Relaxed structures: MgCo4O8

One point defect at a time was put into MgCo4O8: Co vacancy (4-fold site); O interstitial. The perfect cell has 26 atoms. Its lattice was held, and the atoms relaxed.

MgCo4O8 (R3m), spin-polarized, relaxed in PBEsol (Quantum ESPRESSO):
{"group": "R3m", "cell": {"a": 5.608, "c": 14.267}, "sites": [["Co", "3a", 0, 0, 0.8766], ["Co", "9b", 0.0075, 0.5038, 0.002], ["Mg", "3a", 0, 0, 0.4988], ["O", "3a", 0, 0, 0.2672], ["O", "3a", 0, 0, 0.7404], ["O", "9b", 0.0181, 0.509, 0.2592], ["O", "9b", 0.1798, 0.3596, 0.0681]]}

A neutral Co vacancy (4-fold site) in MgCo4O8 (R3m), 26-atom cell, spin-polarized, relaxed in PBEsol (Quantum ESPRESSO):
{"group": "R3m", "cell": {"a": 5.608, "c": 28.534}, "sites": [["Co", "3a", 0, 0, 0.4383], ["Co", "9b", 0.1672, 0.3345, 0.3343], ["Co", "9b", 0.1704, 0.3408, 0.8336], ["Mg", "3a", 0, 0, 0.25], ["Mg", "3a", 0, 0, 0.749], ["O", "3a", 0, 0, 0.1327], ["O", "3a", 0, 0, 0.3721], ["O", "3a", 0, 0, 0.6351], ["O", "3a", 0, 0, 0.8624], ["O", "9b", 0.027, 0.5135, 0.8666], ["O", "9b", 0.0283, 0.5141, 0.3682], ["O", "9b", 0.1747, 0.3495, 0.462], ["O", "9b", 0.1847, 0.3694, 0.9664]]}

A neutral O interstitial in MgCo4O8 (R3m), 26-atom cell, spin-polarized, relaxed in PBEsol (Quantum ESPRESSO):
27
Lattice="-2.8039 4.8565 0 2.8039 4.8565 0 -2.8039 1.6188 -9.5112" pbc="T T T"
O -2.779 8.083 -8.633
O -2.764 3.334 -8.467
O -4.08 5.615 -8.467
O -1.406 5.638 -8.51
Co 0.055 6.482 -7.757
Mg -2.678 4.904 -7.192
O -2.267 8.379 -6.374
O 0.001 6.451 -5.804
O -1.225 8.981 -5.811
O -1.557 4.097 -5.733
O -2.816 6.278 -5.733
Co -1.437 5.62 -4.767
Co -2.773 3.218 -4.734
Co -4.186 5.665 -4.734
O -2.807 4.829 -3.795
O -1.473 2.362 -3.671
O 0.005 4.918 -3.713
O -1.324 7.22 -3.713
Co 0.013 3.22 -2.97
Mg -0.004 6.448 -2.37
O 0.03 3.23 -1.063
O -1.277 5.713 -0.996
O 1.325 5.726 -1.011
O 0.036 7.959 -1.011
Co 0.034 4.885 -0.065
Co -1.338 7.262 -0.065
Co 1.402 7.26 -0.059
